Computed properties of LaNiGa (P-6m2)

The starting structure is a calculated one from the Alexandria database (agm001266980).

How was it computed?
We optimised the atoms and lattice with plane-wave r2SCAN in our DFT code, keeping the symmetry. We then ran the hybrid HSE06 (our DFT code) on the result. For comparison we relaxed it with PBEsol (our DFT code) and the machine-learned potential MACE-MPA-0.

Computing times, on virtual CPUs of a shared AMD EPYC server
Method | k-points | One run
r2SCAN (our DFT code) | 11×11×10 | 34 s on 1 CPU
r2SCAN (GPAW) | 11×11×10 | not given
PBEsol (our DFT code) | 11×11×10 | 30 s on 1 CPU
rSCAN (GPAW) | 11×11×10 | not given
HSE06 (our DFT code) | 9×9×8 | 45 s on 4 CPUs
HSEsol (our DFT code) | 9×9×8 | 41 s on 4 CPUs
MACE-MPA-0 | n/a | under 1 s on 1 CPU
PBEsol+DMFT (w2dynamics) | 16×18×18 | not given
One run is the wall time to compute the 3-atom cell from scratch, at fixed geometry with those k-points, plus any analysis of its bands, orbitals and charges, which differs between methods. DMFT's k-points and times are for primitive cells, which can have fewer atoms, and one run covers its bands and all the iterations of its loop.

The properties listed below are for a state with no moment on Ni. The Fermi velocity is from interpolated bands, which at times puts it 10 to 20% too low. HSE06 tends to make a metal's bands too wide and its moments too large, so a GGA is often nearer to measurement. The density of states is a broadened average over interpolated bands, and can be 20% or more from the value at the Fermi level itself.

What does the calculation predict?
Property | Method and value
Formation energy (eV/atom) | r2SCAN gives −0.532, PBEsol gives −0.511, MACE-MPA-0 gives −0.537
Volume per atom (Å³) | r2SCAN gives 21.34, PBEsol gives 20.50, MACE-MPA-0 gives 21.28
Bulk modulus (GPa) | PBEsol gives 81
Density of states at E_F (states/eV per atom) | r2SCAN gives 0.74, HSE06 gives 0.61, PBEsol gives 0.82
Highest phonon at Γ (cm⁻¹) | PBEsol gives 209, MACE-MPA-0 gives 160
Mean Fermi velocity (10⁵ m/s) | r2SCAN gives 4.3, HSE06 gives 5.5, PBEsol gives 4.0

It has no band gap in r2SCAN. It has none in HSE06 or HSEsol either. Dynamical mean-field theory (PBEsol+DMFT in w2dynamics; U = 8.5 eV and J = 0.93 eV on Ni d; no 4f states) describes the paramagnet at 600 K. Such results depend on U and J. The paramagnet is a Fermi liquid. It has a mass enhancement of 1.2 and no large unscreened d moment.

What is known of its stability?
At 0 K, MACE-MPA-0 finds almost no stiffness against one strain.

Where are the atoms?
data_LaNiGa
_symmetry_space_group_name_H-M 'P-6m2'
_symmetry_Int_Tables_number 187
_cell_length_a 4.268
_cell_length_b 4.268
_cell_length_c 4.058
_cell_angle_alpha 90
_cell_angle_beta 90
_cell_angle_gamma 120
loop_
_atom_site_label
_atom_site_fract_x
_atom_site_fract_y
_atom_site_fract_z
Ni1 0.3333 0.6667 0.5
Ga1 0.6667 0.3333 0.5
La1 0 0 0